Computed properties of HgZn3STe3 (R3m)

The starting structure is that of ZnTe (F-43m), with 1/4 of the Zn replaced by Hg and 1/4 of the Te replaced by S in one ordered arrangement.

How was it computed?
The geometry is from r2SCAN (VASP, 450 eV cutoff) under symmetry constraints. Single-point runs followed with the hybrid HSE06 (VASP). Values from PBEsol (VASP) follow a separate relaxation.

Computing times, on virtual CPUs of a shared AMD EPYC server
Method | k-points | One run
r2SCAN (VASP) | 7×7×7 | 3.5 min on 8 CPUs
PBEsol (VASP) | 7×7×7 | 3.2 min on 1 CPU
MS-B86bl (VASP) | 7×7×7 | 3.3 min on 12 CPUs
HSE06 (VASP) | 4×4×4 | 11 min on 16 CPUs
PBE0-1/3 (VASP) | 4×4×4 | 12 min on 16 CPUs
One run is the wall time to compute the 8-atom cell from scratch, at fixed geometry with those k-points, plus any analysis of its bands, orbitals and charges, which differs between methods.

A machine-learned potential finds that this structure, once disturbed, distorts and gains at least 6 meV per atom. Spin-orbit coupling is left out of the properties listed below, though the crystal holds Hg and Te. The formation energy's elemental references include the S8 molecule.

Where are the atoms?
The crystal is trigonal (R3m). Its primitive cell in POSCAR format:
HgZn3STe3
1.0
-2.1383 3.7036 0
-2.1383 -3.7036 0
2.1383 1.2345 14.0641
S Zn Te Hg
1 3 3 1
Direct
0.0642 0.1285 0.1927
0.3835 0.767 0.1504
0.1193 0.2387 0.358
0.8705 0.7409 0.6114
0.8081 0.6162 0.4243
0.5587 0.1174 0.676
0.3212 0.6424 0.9636
0.6245 0.249 0.8735

What is known of its stability?
At 0 K, the machine-learned potential PET-MAD-S 1.6 finds no imaginary vibration in a supercell of 32 atoms.

What does the calculation predict?
Property | r2SCAN | HSE06 | PBEsol
Band gap (eV) | 0.11 | 0.55 | 0.00
Formation energy (eV/atom) | −0.485 | n/a | −0.354
Volume per atom (Å³) | 27.85 | n/a | 27.24

The r2SCAN gap is so narrow that the bands may be crossed or inverted. PBE0-1/3 typically makes a semiconductor's gap 1.1 eV too wide. The hybrid PBE0-1/3 in the program VASP disagrees on the band gap, giving 1.71 eV. mBJ in the program VASP has no result, as it failed a test of convergence.